Relaxed structures: GeSc2Te4

In GeSc2Te4, a fraction x of the Te atoms was replaced by S. Every composition used one cell of 7 atoms with 4 of these sites, and the atoms and the lattice relaxed.

GeSc2Te4 (I-4m2), relaxed in LDA (GPAW):
{"group": "I-4m2", "cell": {"a": 5.755, "c": 11.402}, "sites": [["Ge", "2a", 0, 0, 0], ["Sc", "2b", 0, 0, 0.5], ["Sc", "2d", 0, 0.5, 0.75], ["Te", "4e", 0, 0, 0.2527], ["Te", "4f", 0, 0.5, 0.0021]]}

GeSc2Te2S2 (I-4m2), unstable to distortion according to a learned potential, relaxed in LDA (GPAW):
{"group": "I-4m2", "cell": {"a": 5.591, "c": 10.24}, "sites": [["Ge", "2a", 0, 0, 0], ["S", "4e", 0, 0, 0.2556], ["Sc", "2b", 0, 0, 0.5], ["Sc", "2d", 0, 0.5, 0.75], ["Te", "4f", 0, 0.5, 0.0244]]}

GeSc2S4 (I-4m2), relaxed in LDA (GPAW):
{"group": "I-4m2", "cell": {"a": 5.14, "c": 10.239}, "sites": [["Ge", "2a", 0, 0, 0], ["S", "4e", 0, 0, 0.2565], ["S", "4f", 0, 0.5, 0.5043], ["Sc", "2b", 0, 0, 0.5], ["Sc", "2d", 0, 0.5, 0.75]]}
